HfNbMnFe (F-43m)

HfNbMnFe was modelled from ZrNbMnFe (F-43m) by replacing Zr by Hf.

PBEsol: plane-wave DFT (GPAW), gave the structure
HSE06: hybrid DFT (VASP), relaxed for itself
PET-OMat-S: machine-learned potential, relaxed for itself
r2SCAN: meta-GGA DFT (VASP), relaxed for itself

Computing times, on virtual CPUs of a shared Intel Xeon server
Method | k-points | One run
PBEsol (GPAW) | 10×10×10 | 48 s on 2 CPUs
r2SCAN (VASP) | 10×10×10 | not given
HSE06 (VASP) | 8×8×8 | not given
RPA@PBEsol (VASP) | n/a | not given
PET-OMat-S | n/a | under 1 s on 1 CPU
One run is the wall time to compute the 4-atom cell from scratch, at fixed geometry with those k-points, plus any analysis of its bands, orbitals and charges, which differs between methods. HSE06 (VASP) takes its exact exchange from every second k-point along each axis. The RPA's time for a cell covers about twenty starts of its program, on the primitive cell and several k-meshes, which count as one run.

The properties listed below are for a state with no moment on Fe or Mn. The formation energy's elemental references include antiferromagnetic fcc Mn. The Fermi velocity is from interpolated bands, which at times puts it 10 to 20% too low. HSE06 tends to make a metal's bands too wide and its moments too large, so a GGA is often nearer to measurement. The density of states is a broadened average over interpolated bands, and can be 20% or more from the value at the Fermi level itself.

data_HfNbMnFe
_symmetry_space_group_name_H-M 'F-43m'
_symmetry_Int_Tables_number 216
_cell_length_a 6.132
_cell_length_b 6.132
_cell_length_c 6.132
_cell_angle_alpha 90
_cell_angle_beta 90
_cell_angle_gamma 90
loop_
_atom_site_label
_atom_site_fract_x
_atom_site_fract_y
_atom_site_fract_z
Mn1 0.25 0.25 0.25
Fe1 0.25 0.25 0.75
Hf1 0 0 0
Nb1 0 0 0.5

At 0 K, PBEsol finds no imaginary vibration at the zone centre. The RPA's numerical error is about 5 meV per atom in a crystal with a clear gap and 15 in one without (40 in a magnetic metal), or at times three times that, so it doesn't resolve smaller differences. Its formation energies count from magnetic elements whose own energies can be 0.1 to 0.2 eV per atom off. In RPA@PBEsol (VASP), at the PBEsol geometry and so with some strain energy, this crystal's formation energy from the elements is −0.165 eV/atom.

Property | PBEsol | HSE06 | PET-OMat-S | r2SCAN
Formation energy (eV/atom) | −0.209 | 0.352 | −0.196 | −0.031
Volume per atom (Å³) | 14.41 | 14.59 | 14.90 | 14.64
Bulk modulus (GPa) | 213 | n/a | 189 | 207
Density of states at E_F (states/eV per atom) | 0.43 | 0.24 | n/a | 0.29
Shear modulus (GPa) | 86 | n/a | 80 | 98
Debye temperature from elasticity (K) | 384 | n/a | 372 | 408
Highest phonon at Γ (cm⁻¹) | 255 | n/a | 241 | 267
Mean Fermi velocity (10⁵ m/s) | 2.8 | 4.4 | n/a | 4.1

It has no band gap in PBEsol, and the states at the Fermi level are mainly Fe d and Mn d. It has none in HSE06 either.